Relaxed structures: Ni2GeO4

In Ni2GeO4, one Ge atom in 4 was replaced by Cr or As. All runs used one cell of 28 atoms, in which the atoms and the lattice relaxed.

Cr substituting for Ge in Ni2GeO4 (Fd-3m), 1 in 4, spin-polarized, relaxed in r2SCAN:
{"group": "P-4m2", "cell": {"a": 5.815, "c": 8.224}, "sites": [["Cr", "1a", 0, 0, 0], ["Ge", "1c", 0.5, 0.5, 0.5], ["Ge", "2g", 0, 0.5, 0.7505], ["Ni", "4j", 0, 0.2504, 0.3751], ["Ni", "4k", 0.249, 0.5, 0.1258], ["O", "4j", 0, 0.2499, 0.6249], ["O", "4j", 0, 0.2534, 0.1272], ["O", "4k", 0.2498, 0.5, 0.3754], ["O", "4k", 0.2508, 0.5, 0.8754]]}

Cr substituting for Ge in Ni2GeO4 (Fd-3m), 1 in 4, spin-polarized, relaxed in PBEsol (doubtful):
{"group": "P-4m2", "cell": {"a": 5.785, "c": 8.179}, "sites": [["Cr", "1a", 0, 0, 0], ["Ge", "1c", 0.5, 0.5, 0.5], ["Ge", "2g", 0, 0.5, 0.7508], ["Ni", "4j", 0, 0.2495, 0.3732], ["Ni", "4k", 0.2466, 0.5, 0.1246], ["O", "4j", 0, 0.2465, 0.6237], ["O", "4j", 0, 0.25, 0.1249], ["O", "4k", 0.2465, 0.5, 0.3731], ["O", "4k", 0.2537, 0.5, 0.8774]]}

Cr substituting for Ge in Ni2GeO4 (Fd-3m), 1 in 4, spin-polarized, relaxed in r2SCAN+rVV10:
{"group": "P-4m2", "cell": {"a": 5.799, "c": 8.201}, "sites": [["Cr", "1a", 0, 0, 0], ["Ge", "1c", 0.5, 0.5, 0.5], ["Ge", "2g", 0, 0.5, 0.7505], ["Ni", "4j", 0, 0.2504, 0.3751], ["Ni", "4k", 0.2491, 0.5, 0.1258], ["O", "4j", 0, 0.2496, 0.6248], ["O", "4j", 0, 0.2536, 0.1273], ["O", "4k", 0.2495, 0.5, 0.3752], ["O", "4k", 0.2511, 0.5, 0.8755]]}

As substituting for Ge in Ni2GeO4 (Fd-3m), 1 in 4, spin-polarized, relaxed in r2SCAN:
{"group": "P-4m2", "cell": {"a": 5.836, "c": 8.259}, "sites": [["As", "1a", 0, 0, 0], ["Ge", "1c", 0.5, 0.5, 0.5], ["Ge", "2g", 0, 0.5, 0.7506], ["Ni", "4j", 0, 0.2516, 0.3775], ["Ni", "4k", 0.2519, 0.5, 0.1273], ["O", "4j", 0, 0.2496, 0.6262], ["O", "4j", 0, 0.2564, 0.1296], ["O", "4k", 0.249, 0.5, 0.876], ["O", "4k", 0.2501, 0.5, 0.376]]}

As substituting for Ge in Ni2GeO4 (Fd-3m), 1 in 4, spin-polarized, relaxed in PBEsol:
{"group": "P-4m2", "cell": {"a": 5.814, "c": 8.227}, "sites": [["As", "1a", 0, 0, 0], ["Ge", "1c", 0.5, 0.5, 0.5], ["Ge", "2g", 0, 0.5, 0.7505], ["Ni", "4j", 0, 0.2512, 0.3771], ["Ni", "4k", 0.252, 0.5, 0.1268], ["O", "4j", 0, 0.2463, 0.6246], ["O", "4j", 0, 0.2548, 0.1279], ["O", "4k", 0.2468, 0.5, 0.3738], ["O", "4k", 0.2522, 0.5, 0.8777]]}

As substituting for Ge in Ni2GeO4 (Fd-3m), 1 in 4, spin-polarized, relaxed in r2SCAN+rVV10:
{"group": "P-4m2", "cell": {"a": 5.82, "c": 8.236}, "sites": [["As", "1a", 0, 0, 0], ["Ge", "1c", 0.5, 0.5, 0.5], ["Ge", "2g", 0, 0.5, 0.7506], ["Ni", "4j", 0, 0.2515, 0.3774], ["Ni", "4k", 0.2519, 0.5, 0.1273], ["O", "4j", 0, 0.2493, 0.626], ["O", "4j", 0, 0.2566, 0.1296], ["O", "4k", 0.2493, 0.5, 0.8762], ["O", "4k", 0.2498, 0.5, 0.3758]]}
